Relaxed structures: Mg5VRh6

Films of Mg5VRh6 with (010) faces were cut to different thicknesses. Each has the bulk's composition, and bare surfaces. Indices refer to the conventional cell of the ordered crystal (Cmmm). On the cubic axes of the simpler crystal in which Mg and V aren't told apart, (010) is of the type {110}. The in-plane lattice was held at the bulk's, and all atoms relaxed.

Mg5VRh6 (Cmmm), relaxed in PBEsol (GPAW):
{"group": "Cmmm", "cell": {"a": 4.323, "b": 12.953, "c": 6.185}, "sites": [["Mg", "2a", 0, 0, 0], ["Mg", "4i", 0, 0.3324, 0], ["Mg", "4j", 0, 0.3293, 0.5], ["Rh", "4l", 0, 0.5, 0.2644], ["Rh", "8n", 0, 0.159, 0.2576], ["V", "2d", 0, 0, 0.5]]}

Mg5VRh6 (Cmmm), relaxed in N12 (VASP):
{"group": "Cmmm", "cell": {"a": 4.318, "b": 12.938, "c": 6.171}, "sites": [["Mg", "2a", 0, 0, 0], ["Mg", "4i", 0, 0.3326, 0], ["Mg", "4j", 0, 0.3293, 0.5], ["Rh", "4l", 0, 0.5, 0.2646], ["Rh", "8n", 0, 0.1588, 0.2576], ["V", "2d", 0, 0, 0.5]]}

The (010) surface of Mg5VRh6 (Cmmm), 6.5 Å film, relaxed in r2SCAN (VASP):
12
Lattice="6.1823 0 0 0 4.3274 0 0 0 17.4145" pbc="T T F"
Mg 3.091 0 6.33
Mg 0 0 6.54
Rh 1.634 2.164 6.758
Rh 4.548 2.164 6.758
Rh 1.663 0 8.707
Rh 4.52 0 8.707
Mg 0 2.164 8.707
V 3.091 2.164 8.707
Rh 1.634 2.164 10.657
Rh 4.548 2.164 10.657
Mg 0 0 10.874
Mg 3.091 0 11.085

The (010) surface of Mg5VRh6 (Cmmm), 6.5 Å film, relaxed in PBEsol (GPAW):
12
Lattice="6.1851 0 0 0 4.3226 0 0 0 17.4145" pbc="T T F"
Mg 3.093 0 6.297
Mg 0 0 6.527
Rh 1.64 2.161 6.766
Rh 4.545 2.161 6.766
Rh 1.674 0 8.707
Rh 4.511 0 8.707
Mg 0 2.161 8.707
V 3.093 2.161 8.707
Rh 1.64 2.161 10.648
Rh 4.545 2.161 10.648
Mg 0 0 10.888
Mg 3.093 0 11.117

The (010) surface of Mg5VRh6 (Cmmm), 6.5 Å film, relaxed in N12 (VASP):
12
Lattice="6.1712 0 0 0 4.3175 0 0 0 17.4145" pbc="T T F"
Mg 3.086 0 6.322
Mg 0 0 6.542
Rh 1.633 2.159 6.766
Rh 4.538 2.159 6.766
Rh 1.669 0 8.707
Rh 4.502 0 8.707
Mg 0 2.159 8.707
V 3.086 2.159 8.707
Rh 1.633 2.159 10.649
Rh 4.538 2.159 10.649
Mg 0 0 10.873
Mg 3.086 0 11.093

The (010) surface of Mg5VRh6 (Cmmm), 12.9 Å film, relaxed in r2SCAN (VASP):
24
Lattice="6.1823 0 0 0 4.3274 0 0 0 23.8775" pbc="T T F"
Mg 3.091 0 6.32
Mg 0 0 6.524
Rh 1.639 2.164 6.771
Rh 4.544 2.164 6.771
Rh 1.643 0 8.669
Rh 4.54 0 8.669
V 3.091 2.164 8.716
Mg 0 2.164 8.755
Rh 1.595 2.164 10.79
Rh 4.588 2.164 10.79
Mg 0 0 10.856
Mg 3.091 0 10.891
Mg 0 2.164 13.022
Mg 3.091 2.164 12.986
Rh 1.595 0 13.088
Rh 4.588 0 13.088
Mg 0 0 15.123
V 3.091 0 15.162
Rh 1.643 2.164 15.208
Rh 4.54 2.164 15.208
Rh 1.639 0 17.107
Rh 4.544 0 17.107
Mg 0 2.164 17.353
Mg 3.091 2.164 17.557

The (010) surface of Mg5VRh6 (Cmmm), 12.9 Å film, relaxed in PBEsol (GPAW):
24
Lattice="6.1851 0 0 0 4.3226 0 0 0 23.8775" pbc="T T F"
Mg 3.093 0 6.284
Mg 0 0 6.505
Rh 1.65 2.161 6.787
Rh 4.535 2.161 6.787
Rh 1.65 0 8.659
Rh 4.535 0 8.659
V 3.093 2.161 8.736
Mg 0 2.161 8.757
Mg 0 0 10.848
Rh 1.597 2.161 10.792
Rh 4.589 2.161 10.792
Mg 3.093 0 10.887
Mg 0 2.161 13.029
Mg 3.093 2.161 12.99
Rh 1.597 0 13.086
Rh 4.589 0 13.086
Mg 0 0 15.12
V 3.093 0 15.141
Rh 1.65 2.161 15.218
Rh 4.535 2.161 15.218
Rh 1.65 0 17.091
Rh 4.535 0 17.091
Mg 0 2.161 17.373
Mg 3.093 2.161 17.593

The (010) surface of Mg5VRh6 (Cmmm), 12.9 Å film, relaxed in N12 (VASP):
24
Lattice="6.1712 0 0 0 4.3175 0 0 0 23.8775" pbc="T T F"
Mg 3.086 0 6.308
Mg 0 0 6.518
Rh 1.642 2.159 6.781
Rh 4.53 2.159 6.781
Rh 1.647 0 8.661
Rh 4.525 0 8.661
V 3.086 2.159 8.729
Mg 0 2.159 8.751
Mg 0 0 10.849
Rh 1.593 2.159 10.784
Rh 4.578 2.159 10.784
Mg 3.086 0 10.892
Mg 0 2.159 13.029
Mg 3.086 2.159 12.985
Rh 1.593 0 13.094
Rh 4.578 0 13.094
Mg 0 0 15.127
V 3.086 0 15.149
Rh 1.647 2.159 15.216
Rh 4.525 2.159 15.216
Rh 1.642 0 17.097
Rh 4.53 0 17.097
Mg 0 2.159 17.36
Mg 3.086 2.159 17.569

The (010) surface of Mg5VRh6 (Cmmm), 19.4 Å film, relaxed in r2SCAN (VASP):
36
Lattice="6.1823 0 0 0 4.3274 0 0 0 30.3405" pbc="T T F"
Mg 3.091 0 6.299
Mg 0 0 6.51
Rh 1.644 2.164 6.762
Rh 4.538 2.164 6.762
Rh 1.646 0 8.654
Rh 4.536 0 8.654
Mg 0 2.164 8.741
V 3.091 2.164 8.712
Mg 0 0 10.846
Rh 1.593 2.164 10.775
Rh 4.589 2.164 10.775
Mg 3.091 0 10.891
Mg 0 2.164 13.001
Mg 3.091 2.164 12.969
Rh 1.592 0 13.101
Rh 4.59 0 13.101
Mg 0 0 15.17
V 3.091 0 15.17
Rh 1.628 2.164 15.17
Rh 4.554 2.164 15.17
Rh 1.592 0 17.239
Rh 4.59 0 17.239
Mg 0 2.164 17.339
Mg 3.091 2.164 17.372
Mg 3.091 0 19.45
Mg 0 0 19.494
Rh 1.593 2.164 19.565
Rh 4.589 2.164 19.565
Mg 0 2.164 21.599
V 3.091 2.164 21.629
Rh 1.646 0 21.686
Rh 4.536 0 21.686
Rh 1.644 2.164 23.578
Rh 4.538 2.164 23.578
Mg 0 0 23.83
Mg 3.091 0 24.042

The (010) surface of Mg5VRh6 (Cmmm), 19.4 Å film, relaxed in PBEsol (GPAW):
36
Lattice="6.1851 0 0 0 4.3226 0 0 0 30.3405" pbc="T T F"
Mg 3.093 0 6.269
Mg 0 0 6.495
Rh 1.654 2.161 6.777
Rh 4.531 2.161 6.777
Rh 1.653 0 8.65
Rh 4.532 0 8.65
Mg 0 2.161 8.745
V 3.093 2.161 8.731
Mg 0 0 10.844
Rh 1.595 2.161 10.777
Rh 4.59 2.161 10.777
Mg 3.093 0 10.892
Mg 0 2.161 13.003
Mg 3.093 2.161 12.97
Rh 1.595 0 13.105
Rh 4.59 0 13.105
Mg 0 0 15.17
V 3.093 0 15.17
Rh 1.633 2.161 15.17
Rh 4.552 2.161 15.17
Rh 1.595 0 17.235
Rh 4.59 0 17.235
Mg 0 2.161 17.338
Mg 3.093 2.161 17.37
Mg 3.093 0 19.449
Mg 0 0 19.496
Rh 1.595 2.161 19.563
Rh 4.59 2.161 19.563
Mg 0 2.161 21.596
V 3.093 2.161 21.609
Rh 1.653 0 21.691
Rh 4.532 0 21.691
Rh 1.654 2.161 23.563
Rh 4.531 2.161 23.563
Mg 0 0 23.845
Mg 3.093 0 24.071

The (010) surface of Mg5VRh6 (Cmmm), 19.4 Å film, relaxed in N12 (VASP):
36
Lattice="6.1712 0 0 0 4.3175 0 0 0 30.3405" pbc="T T F"
Mg 3.086 0 6.303
Mg 0 0 6.518
Rh 1.644 2.159 6.776
Rh 4.527 2.159 6.776
Rh 1.649 0 8.656
Rh 4.522 0 8.656
Mg 0 2.159 8.746
V 3.086 2.159 8.725
Mg 0 0 10.847
Rh 1.593 2.159 10.771
Rh 4.579 2.159 10.771
Mg 3.086 0 10.894
Mg 0 2.159 13.001
Mg 3.086 2.159 12.964
Rh 1.592 0 13.108
Rh 4.58 0 13.108
Mg 0 0 15.17
V 3.086 0 15.17
Rh 1.631 2.159 15.17
Rh 4.54 2.159 15.17
Rh 1.592 0 17.232
Rh 4.58 0 17.232
Mg 0 2.159 17.34
Mg 3.086 2.159 17.376
Mg 3.086 0 19.447
Mg 0 0 19.493
Rh 1.593 2.159 19.569
Rh 4.579 2.159 19.569
Mg 0 2.159 21.595
V 3.086 2.159 21.616
Rh 1.649 0 21.684
Rh 4.522 0 21.684
Rh 1.644 2.159 23.564
Rh 4.527 2.159 23.564
Mg 0 0 23.822
Mg 3.086 0 24.038
